Relaxed structures: AuAg2In

In AuAg2In, every Au atom was replaced by Ni or Cu. Each began in the structure of AuAg2In, and the atoms and the lattice relaxed within its symmetry.

AuAg2In (I4/mmm), relaxed in optB86b-vdW (VASP):
{"group": "I4/mmm", "cell": {"a": 4.126, "c": 8.602}, "sites": [["Ag", "4d", 0, 0.5, 0.25], ["Au", "2a", 0, 0, 0], ["In", "2b", 0, 0, 0.5]]}

AuAg2In (I4/mmm), relaxed in r2SCAN+rVV10 (our DFT code):
{"group": "I4/mmm", "cell": {"a": 4.086, "c": 8.62}, "sites": [["Ag", "4d", 0, 0.5, 0.25], ["Au", "2a", 0, 0, 0], ["In", "2b", 0, 0, 0.5]]}

AuAg2In (I4/mmm), relaxed in HISS (our DFT code):
{"group": "I4/mmm", "cell": {"a": 4.118, "c": 8.686}, "sites": [["Ag", "4d", 0, 0.5, 0.25], ["Au", "2a", 0, 0, 0], ["In", "2b", 0, 0, 0.5]]}

NiAg2In (I4/mmm), relaxed in PBEsol (our DFT code):
{"group": "I4/mmm", "cell": {"a": 3.905, "c": 8.354}, "sites": [["Ag", "4d", 0, 0.5, 0.25], ["In", "2b", 0, 0, 0.5], ["Ni", "2a", 0, 0, 0]]}

NiAg2In (I4/mmm), relaxed in optB86b-vdW (VASP):
{"group": "I4/mmm", "cell": {"a": 3.93, "c": 8.473}, "sites": [["Ag", "4d", 0, 0.5, 0.25], ["In", "2b", 0, 0, 0.5], ["Ni", "2a", 0, 0, 0]]}

NiAg2In (I4/mmm), relaxed in r2SCAN+rVV10 (our DFT code):
{"group": "I4/mmm", "cell": {"a": 3.902, "c": 8.441}, "sites": [["Ag", "4d", 0, 0.5, 0.25], ["In", "2b", 0, 0, 0.5], ["Ni", "2a", 0, 0, 0]]}

NiAg2In (I4/mmm), relaxed in HSE06 (our DFT code):
{"group": "I4/mmm", "cell": {"a": 3.903, "c": 8.71}, "sites": [["Ag", "4d", 0, 0.5, 0.25], ["In", "2b", 0, 0, 0.5], ["Ni", "2a", 0, 0, 0]]}

NiAg2In (I4/mmm), relaxed in HISS (our DFT code):
{"group": "I4/mmm", "cell": {"a": 3.888, "c": 8.713}, "sites": [["Ag", "4d", 0, 0.5, 0.25], ["In", "2b", 0, 0, 0.5], ["Ni", "2a", 0, 0, 0]]}

CuAg2In (I4/mmm), relaxed in optB86b-vdW (VASP):
{"group": "I4/mmm", "cell": {"a": 4.04, "c": 8.287}, "sites": [["Ag", "4d", 0, 0.5, 0.25], ["Cu", "2a", 0, 0, 0], ["In", "2b", 0, 0, 0.5]]}

CuAg2In (I4/mmm), relaxed in HISS (our DFT code):
{"group": "I4/mmm", "cell": {"a": 4.074, "c": 8.286}, "sites": [["Ag", "4d", 0, 0.5, 0.25], ["Cu", "2a", 0, 0, 0], ["In", "2b", 0, 0, 0.5]]}

NiAg2In (I4/mmm), held on the lattice of AuAg2In, spin-polarized, relaxed in r2SCAN (our DFT code):
{"group": "I4/mmm", "cell": {"a": 4.109, "c": 8.696}, "sites": [["Ag", "4d", 0, 0.5, 0.25], ["In", "2b", 0, 0, 0.5], ["Ni", "2a", 0, 0, 0]]}

NiAg2In (I4/mmm), held on the lattice of AuAg2In, spin-polarized, relaxed in PBEsol (our DFT code):
{"group": "I4/mmm", "cell": {"a": 4.086, "c": 8.516}, "sites": [["Ag", "4d", 0, 0.5, 0.25], ["In", "2b", 0, 0, 0.5], ["Ni", "2a", 0, 0, 0]]}

NiAg2In (I4/mmm), held on the lattice of AuAg2In, spin-polarized, relaxed in optB86b-vdW (VASP):
{"group": "I4/mmm", "cell": {"a": 4.126, "c": 8.603}, "sites": [["Ag", "4d", 0, 0.5, 0.25], ["In", "2b", 0, 0, 0.5], ["Ni", "2a", 0, 0, 0]]}

NiAg2In (I4/mmm), held on the lattice of AuAg2In, spin-polarized, relaxed in r2SCAN+rVV10 (our DFT code):
{"group": "I4/mmm", "cell": {"a": 4.088, "c": 8.613}, "sites": [["Ag", "4d", 0, 0.5, 0.25], ["In", "2b", 0, 0, 0.5], ["Ni", "2a", 0, 0, 0]]}

NiAg2In (I4/mmm), held on the lattice of AuAg2In, spin-polarized, relaxed in HSE06 (our DFT code) (doubtful):
{"group": "I4/mmm", "cell": {"a": 4.13, "c": 8.692}, "sites": [["Ag", "4d", 0, 0.5, 0.25], ["In", "2b", 0, 0, 0.5], ["Ni", "2a", 0, 0, 0]]}

NiAg2In (I4/mmm), held on the lattice of AuAg2In, spin-polarized, relaxed in HISS (our DFT code) (doubtful):
{"group": "I4/mmm", "cell": {"a": 4.118, "c": 8.688}, "sites": [["Ag", "4d", 0, 0.5, 0.25], ["In", "2b", 0, 0, 0.5], ["Ni", "2a", 0, 0, 0]]}
